Relaxed structures: GeCr2SiSe6

In a sheet of GeCr2SiSe6, one Si atom in 4 was replaced by Fe, Ga or In. All runs used one cell of 40 atoms, in which the atoms and the in-plane lattice relaxed.

A sheet of GeCr2SiSe6, spin-polarized, relaxed in PBE:
40
Lattice="12.6413 0 0 -6.3207 10.9477 0 0 0 16.2707" pbc="T T F"
Se 2.368 0 6.509
Se 8.688 0 6.509
Se -1.184 2.05 6.509
Se 5.137 2.05 6.509
Se 1.977 3.423 6.509
Se 8.297 3.423 6.509
Se -0.793 5.474 6.509
Se 5.528 5.474 6.509
Se -4.344 7.524 6.509
Se 1.977 7.524 6.509
Se -1.184 8.897 6.509
Se 5.137 8.897 6.509
Ge 0 0 6.996
Ge 6.321 0 6.996
Ge -3.16 5.474 6.996
Ge 3.16 5.474 6.996
Cr 3.16 1.825 8.134
Cr 9.481 1.825 8.134
Cr 0 3.649 8.134
Cr 6.321 3.649 8.134
Cr 0 7.298 8.134
Cr 6.321 7.298 8.134
Cr -3.16 9.123 8.134
Cr 3.16 9.123 8.134
Si 0 0 9.295
Si 6.321 0 9.295
Si -3.16 5.474 9.295
Si 3.16 5.474 9.295
Se 4.06 0 9.763
Se 10.381 0 9.763
Se 1.13 1.958 9.763
Se 7.451 1.958 9.763
Se -2.03 3.516 9.763
Se 4.291 3.516 9.763
Se 0.9 5.474 9.763
Se 7.221 5.474 9.763
Se -2.03 7.431 9.763
Se 4.291 7.431 9.763
Se -5.19 8.99 9.763
Se 1.13 8.99 9.763

Fe substituting for Si in a sheet of GeCr2SiSe6, 1 in 4, spin-polarized, relaxed in PBE:
40
Lattice="12.6808 0 0 -6.3404 10.9819 0 0 0 16.2707" pbc="T T F"
Se 8.713 0 6.494
Se 5.16 2.045 6.462
Se 1.984 3.436 6.494
Se 8.33 3.446 6.462
Se -0.809 5.491 6.462
Se 5.532 5.491 6.462
Se -4.356 7.545 6.494
Se 1.989 7.536 6.462
Se -1.18 8.937 6.462
Se 2.286 0 6.626
Se -1.143 1.98 6.626
Se 5.198 9.002 6.626
Ge 6.341 0 6.966
Ge -3.17 5.491 6.966
Ge 3.17 5.49 6.966
Ge 0 0 7.418
Cr 3.205 1.843 8.113
Cr 9.482 1.854 8.113
Cr -0.006 3.697 8.113
Cr 6.34 3.661 8.087
Cr 0 7.321 8.087
Cr 6.334 7.284 8.113
Cr -3.135 9.139 8.113
Cr 3.142 9.128 8.113
Si 6.338 0 9.266
Si -3.169 5.489 9.266
Si 3.172 5.493 9.266
Se 10.371 0 9.65
Se 1.155 2 9.65
Se -5.186 8.982 9.65
Se 4.079 0 9.742
Se 7.452 1.97 9.735
Se -2.039 3.532 9.742
Se 4.321 3.543 9.735
Se 0.908 5.514 9.735
Se 7.249 5.468 9.735
Se -2.019 7.439 9.735
Se 4.301 7.449 9.742
Se 1.111 9.012 9.735
Fe 0 0 9.819

Ga substituting for Si in a sheet of GeCr2SiSe6, 1 in 4, spin-polarized, relaxed in PBE:
40
Lattice="12.7065 0 0 -6.3533 11.0042 0 0 0 16.2707" pbc="T T F"
Se 8.718 0 6.514
Se 5.167 2.057 6.483
Se 8.341 3.447 6.483
Se 1.995 3.455 6.514
Se -0.802 5.504 6.483
Se 5.551 5.501 6.483
Se -4.359 7.55 6.514
Se 1.988 7.557 6.483
Se -1.186 8.947 6.483
Se 2.36 0 6.61
Se -1.18 2.044 6.61
Se 5.173 8.961 6.61
Ge 6.34 0 6.972
Ge -3.17 5.491 6.972
Ge 3.183 5.513 6.972
Ge 0 0 7.122
Cr 9.499 1.841 8.137
Cr 3.198 1.857 8.137
Cr 0.009 3.698 8.137
Cr 6.353 3.668 8.096
Cr 0 7.336 8.096
Cr 6.363 7.306 8.137
Cr -3.155 9.147 8.137
Cr 3.146 9.163 8.137
Si 6.339 0 9.272
Si -3.169 5.49 9.272
Si 3.184 5.514 9.272
Ga 0 0 9.602
Se 4.08 0 9.749
Se 10.312 0 9.701
Se 7.45 1.975 9.737
Se 1.197 2.074 9.701
Se -2.04 3.533 9.749
Se 4.339 3.565 9.737
Se 0.918 5.54 9.737
Se 7.271 5.464 9.737
Se -2.015 7.439 9.737
Se 4.313 7.471 9.749
Se -5.156 8.93 9.701
Se 1.096 9.029 9.737

In substituting for Si in a sheet of GeCr2SiSe6, 1 in 4, spin-polarized, relaxed in PBE:
40
Lattice="12.7534 0 0 -6.3767 11.0448 0 0 0 16.2707" pbc="T T F"
Se 8.738 0 6.513
Se 5.181 2.059 6.457
Se 2.008 3.477 6.513
Se 8.38 3.457 6.457
Se -0.807 5.516 6.457
Se 5.57 5.529 6.457
Se -4.369 7.567 6.513
Se 2.003 7.588 6.457
Se -1.196 8.985 6.457
Se 2.355 0 6.654
Se -1.177 2.039 6.654
Se 5.199 9.006 6.654
Ge 6.352 0 6.948
Ge -3.176 5.501 6.948
Ge 3.201 5.544 6.948
Ge 0 0 7.182
Cr 9.511 1.849 8.137
Cr 3.223 1.884 8.137
Cr 0.02 3.733 8.137
Cr 6.377 3.682 8.052
Cr 6.397 7.312 8.137
Cr 0 7.363 8.052
Cr -3.154 9.161 8.137
Cr 3.134 9.196 8.137
Si 6.346 0 9.249
Si -3.173 5.496 9.249
Si 3.204 5.549 9.249
Se 4.092 0 9.736
Se 10.183 0 9.747
Se 7.441 1.99 9.708
Se 1.285 2.226 9.747
Se -2.046 3.543 9.736
Se 4.38 3.606 9.708
Se 7.309 5.449 9.708
Se 0.933 5.596 9.708
Se -1.997 7.439 9.708
Se 4.331 7.501 9.736
Se -5.091 8.818 9.747
Se 1.064 9.054 9.708
In 0 0 9.868
